Relaxed structures: SnGe3Se3Te

Films of SnGe3Se3Te with (010) faces were cut to different thicknesses. Each has the bulk's composition, and bare surfaces. Indices refer to the conventional cell of the ordered crystal (Cm). The in-plane lattice was held at the bulk's, and all atoms relaxed.

SnGe3Se3Te (Cm), relaxed in PBEsol (GPAW):
{"group": "Cm", "cell": {"a": 13.732, "b": 4.052, "c": 7.001, "beta": 98.82}, "sites": [["Ge", "2a", 0.0201, 0.5, 0.5116], ["Ge", "2a", 0.2524, 0.5, 0.2461], ["Ge", "2a", 0.2543, 0, 0.7616], ["Se", "2a", 0.1185, 0.5, 0.8582], ["Se", "2a", 0.1252, 0, 0.3819], ["Se", "2a", 0.356, 0, 0.1156], ["Sn", "2a", 0.0051, 0, 0.0158], ["Te", "2a", 0.3684, 0.5, 0.6092]]}

The (010) surface of SnGe3Se3Te (Cm), 4.1 Å film, relaxed in r2SCAN (VASP):
16
Lattice="6.9911 0.0126 0 -2.0829 14.6401 0 0 0 15.0258" pbc="T T F"
Sn 5.765 7.255 6.454
Te 1.498 9.238 6.565
Ge 3.625 10.983 6.564
Ge 1.072 3.504 6.674
Ge 1.262 14.371 6.691
Se 3.691 5.521 6.836
Se 5.957 2.142 6.892
Se -0.783 12.923 6.922
Se 0.258 5.603 8.104
Se 4.916 9.462 8.133
Se 2.649 12.841 8.19
Ge 2.304 7.051 8.334
Ge 0.031 10.825 8.352
Te 2.54 1.918 8.461
Ge 4.666 3.663 8.462
Sn 4.723 14.575 8.572

The (010) surface of SnGe3Se3Te (Cm), 4.1 Å film, relaxed in PBEsol (GPAW):
16
Lattice="7.0007 0.0002 0 -2.1097 13.5721 0 0 0 15.0258" pbc="T T F"
Te 1.457 8.531 6.301
Sn 5.812 6.732 6.448
Se 3.587 5.005 6.598
Ge 3.652 10.274 6.675
Se 5.912 1.853 6.815
Ge 1.129 3.276 6.83
Se -0.859 11.977 6.751
Ge 1.32 13.429 6.876
Ge 2.375 6.643 8.15
Se 4.857 8.639 8.211
Ge 0.074 10.062 8.196
Se 0.196 5.191 8.275
Ge 4.707 3.487 8.351
Se 2.532 11.791 8.428
Sn 4.757 13.518 8.578
Te 2.512 1.745 8.725

The (010) surface of SnGe3Se3Te (Cm), 6.1 Å film, relaxed in r2SCAN (VASP):
24
Lattice="6.9911 0.0126 0 -2.0829 14.6401 0 0 0 17.0516" pbc="T T F"
Te 1.415 9.491 6.416
Sn 5.765 7.048 6.532
Se 5.929 2.291 6.602
Se -0.748 13.157 6.575
Ge 0.899 3.523 6.655
Se 3.605 5.672 6.657
Ge 1.231 14.312 6.715
Ge 3.6 10.73 6.776
Sn 6.978 0.092 8.526
Te 2.484 1.864 8.526
Ge 4.8 3.778 8.526
Se 0.183 5.417 8.526
Ge 2.62 7.113 8.526
Se 4.933 8.937 8.526
Ge 0.33 10.983 8.526
Se 2.623 12.539 8.526
Ge 3.6 10.73 10.275
Ge 1.231 14.312 10.337
Se 5.929 2.291 10.449
Ge 0.899 3.523 10.396
Se 3.605 5.672 10.395
Sn 5.765 7.048 10.52
Se -0.748 13.157 10.476
Te 1.415 9.491 10.635

The (010) surface of SnGe3Se3Te (Cm), 6.1 Å film, relaxed in PBEsol (GPAW):
24
Lattice="7.0007 0.0002 0 -2.1097 13.5721 0 0 0 17.0516" pbc="T T F"
Sn 5.739 6.585 6.475
Te 1.465 8.629 6.46
Se 5.968 1.986 6.597
Ge 0.902 3.322 6.645
Se -0.728 11.994 6.615
Se 3.613 5.157 6.668
Ge 3.594 10.008 6.741
Ge 1.235 13.276 6.69
Sn 6.968 0.078 8.526
Te 2.469 1.781 8.526
Ge 4.773 3.562 8.526
Se 0.146 5.159 8.526
Ge 2.541 6.727 8.526
Se 4.894 8.452 8.526
Ge 0.221 10.226 8.526
Se 2.555 11.755 8.526
Ge 3.594 10.008 10.31
Ge 0.902 3.322 10.407
Se 3.613 5.157 10.384
Se -0.728 11.994 10.437
Ge 1.235 13.276 10.361
Se 5.968 1.986 10.454
Sn 5.739 6.585 10.577
Te 1.465 8.629 10.592

The (010) surface of SnGe3Se3Te (Cm), 8.1 Å film, relaxed in r2SCAN (VASP):
32
Lattice="6.9911 0.0126 0 -2.0829 14.6401 0 0 0 19.0774" pbc="T T F"
Sn 5.791 7.208 6.434
Te 1.601 9.132 6.435
Ge 0.909 3.626 6.605
Ge 3.713 10.892 6.597
Se -0.805 13.079 6.591
Ge 1.223 14.369 6.639
Se 5.847 2.255 6.658
Se 3.659 5.522 6.694
Se 2.624 12.741 8.141
Se 0.216 5.651 8.243
Se 5 9.309 8.193
Ge 0.201 10.666 8.242
Ge 4.656 3.728 8.341
Ge 2.4 7.046 8.274
Sn 4.744 14.597 8.299
Te 2.396 2.052 8.395
Te 1.355 9.372 10.682
Ge 3.615 11.048 10.737
Ge 1.243 3.345 10.836
Sn 5.785 7.277 10.778
Se -0.826 12.971 10.835
Ge 1.358 14.366 10.804
Se 6.042 1.989 10.884
Se 3.665 5.421 10.936
Ge 2.264 7.049 12.439
Se 4.805 9.575 12.419
Se 2.617 12.842 12.383
Ge 4.755 3.572 12.481
Se 0.237 5.759 12.486
Ge -0.132 10.946 12.473
Te 2.642 1.812 12.642
Sn 4.749 14.528 12.643

The (010) surface of SnGe3Se3Te (Cm), 8.1 Å film, relaxed in PBEsol (GPAW):
32
Lattice="7.0007 0.0002 0 -2.1097 13.5721 0 0 0 19.0774" pbc="T T F"
Te 1.461 8.545 6.336
Sn 5.823 6.695 6.545
Se -0.846 11.962 6.533
Se 5.919 1.919 6.564
Se 3.627 5.027 6.57
Ge 1.05 3.322 6.695
Ge 1.269 13.335 6.734
Ge 3.608 10.223 6.778
Ge 2.427 6.636 8.186
Ge 0.104 10.144 8.18
Ge 4.747 3.438 8.262
Se 4.87 8.618 8.349
Sn 4.773 13.567 8.338
Se 0.229 5.135 8.38
Te 2.482 1.751 8.523
Se 2.476 11.834 8.479
Se 3.531 5.048 10.598
Te 1.427 8.537 10.554
Se 5.925 1.832 10.728
Sn 5.828 6.781 10.739
Se -0.826 11.921 10.698
Ge 3.692 10.224 10.815
Ge 1.159 3.357 10.897
Ge 1.373 13.422 10.892
Ge 4.663 3.437 12.299
Ge 2.324 6.549 12.344
Ge -0.005 10.108 12.383
Se 0.209 5.176 12.544
Se 4.864 8.705 12.514
Se 2.572 11.813 12.507
Sn 4.768 13.481 12.532
Te 2.516 1.759 12.742

The (010) surface of SnGe3Se3Te (Cm), 10.1 Å film, relaxed in r2SCAN (VASP):
40
Lattice="6.9911 0.0126 0 -2.0829 14.6401 0 0 0 21.1032" pbc="T T F"
Te 1.457 9.396 6.407
Se 5.884 2.387 6.538
Sn 5.82 7.08 6.505
Se -0.746 13.146 6.529
Ge 0.919 3.63 6.604
Se 3.646 5.573 6.719
Ge 1.272 14.283 6.692
Ge 3.639 10.813 6.764
Te 2.503 1.863 8.403
Ge 4.777 3.686 8.383
Se 0.243 5.427 8.391
Ge 2.438 6.985 8.421
Se 4.98 9.032 8.358
Ge 0.087 10.706 8.356
Sn 4.817 14.614 8.388
Se 2.701 12.56 8.474
Ge 3.226 0.057 10.552
Se 6.026 2.198 10.552
Ge 1.044 3.43 10.552
Se 3.555 5.806 10.552
Sn 5.751 7.278 10.552
Te 1.407 9.461 10.552
Ge 3.465 11.135 10.552
Se -0.83 13.322 10.552
Se 2.701 12.56 12.629
Te 2.503 1.863 12.7
Ge 4.777 3.686 12.72
Se 0.243 5.427 12.712
Ge 2.438 6.985 12.682
Se 4.98 9.032 12.745
Ge 0.087 10.706 12.748
Sn 4.817 14.614 12.715
Ge 3.639 10.813 14.339
Se 3.646 5.573 14.384
Ge 1.272 14.283 14.411
Ge 0.919 3.63 14.499
Se 5.884 2.387 14.565
Sn 5.82 7.08 14.598
Se -0.746 13.146 14.574
Te 1.457 9.396 14.696

The (010) surface of SnGe3Se3Te (Cm), 10.1 Å film, relaxed in PBEsol (GPAW):
40
Lattice="7.0007 0.0002 0 -2.1097 13.5721 0 0 0 21.1032" pbc="T T F"
Te 1.465 8.576 6.425
Sn 5.764 6.677 6.524
Se 5.921 1.992 6.609
Ge 0.95 3.331 6.639
Se -0.762 11.974 6.583
Se 3.627 5.108 6.669
Ge 1.276 13.25 6.69
Ge 3.596 10.124 6.754
Sn 6.928 0.03 8.443
Ge 4.766 3.509 8.434
Se 0.19 5.14 8.419
Ge 2.466 6.677 8.396
Se 4.853 8.571 8.446
Ge 0.155 10.167 8.377
Te 2.488 1.746 8.473
Se 2.529 11.766 8.524
Se 6.011 1.927 10.552
Ge 1.054 3.266 10.552
Se 3.599 5.158 10.552
Sn 5.776 6.646 10.552
Te 1.409 8.588 10.552
Ge 3.57 10.069 10.552
Se -0.795 11.975 10.552
Ge 1.219 13.329 10.552
Te 2.488 1.746 12.63
Se 2.529 11.766 12.579
Sn 6.928 0.03 12.66
Ge 4.766 3.509 12.67
Se 0.19 5.14 12.684
Ge 2.466 6.677 12.707
Se 4.853 8.571 12.657
Ge 0.155 10.167 12.726
Ge 3.596 10.124 14.349
Se 3.627 5.108 14.434
Ge 1.276 13.25 14.413
Se 5.921 1.992 14.494
Ge 0.95 3.331 14.464
Se -0.762 11.974 14.52
Sn 5.764 6.677 14.58
Te 1.465 8.576 14.678
